Relaxed structures: CaMgS2

Films of CaMgS2 with (11-20) faces were cut to different thicknesses. Each has the bulk's composition, and bare surfaces. Indices refer to the conventional cell of the ordered crystal (R-3m). On the cubic axes of the simpler crystal in which Mg and Ca aren't told apart, (11-20) is of the type {110}. The in-plane lattice was held at the bulk's, and all atoms relaxed.

The (11-20) surface of CaMgS2 (R-3m), 3.8 Å film, relaxed in PBEsol (VASP):
8
Lattice="6.6175 -0.0001 0 -2.2146 6.25 0 0 0 14.9141" pbc="T T F"
S 1.216 1.39 6.426
S 3.187 4.86 6.426
Ca -1.107 3.125 6.593
Mg 3.309 0 7.16
Mg 2.201 3.125 7.754
Ca 0 0 8.321
S 4.294 1.735 8.488
S 0.109 4.515 8.488

The (11-20) surface of CaMgS2 (R-3m), 5.7 Å film, relaxed in PBEsol (VASP):
12
Lattice="6.6175 -0.0001 0 -2.2146 6.25 0 0 0 16.8282" pbc="T T F"
Ca -1.107 3.125 6.445
S 1.332 1.513 6.481
S 3.071 4.737 6.481
Mg 3.309 0 6.844
Ca 0 0 8.414
S 4.393 1.66 8.414
Mg 2.201 3.125 8.414
S 0.01 4.59 8.414
Mg 3.309 0 9.984
S 1.332 1.513 10.347
S 3.071 4.737 10.347
Ca -1.107 3.125 10.383

The (11-20) surface of CaMgS2 (R-3m), 7.7 Å film, relaxed in PBEsol (VASP):
16
Lattice="6.6175 -0.0001 0 -2.2146 6.25 0 0 0 18.7422" pbc="T T F"
S 1.292 1.49 6.397
S 3.111 4.759 6.397
Ca -1.107 3.125 6.496
Mg 3.309 0 6.956
Mg 2.201 3.125 8.046
Ca 0 0 8.259
S 4.332 1.652 8.416
S 0.071 4.598 8.416
S 1.178 1.473 10.326
S 3.225 4.777 10.326
Ca -1.107 3.125 10.483
Mg 3.309 0 10.696
Mg 2.201 3.125 11.786
Ca 0 0 12.246
S 4.219 1.634 12.345
S 0.184 4.615 12.345
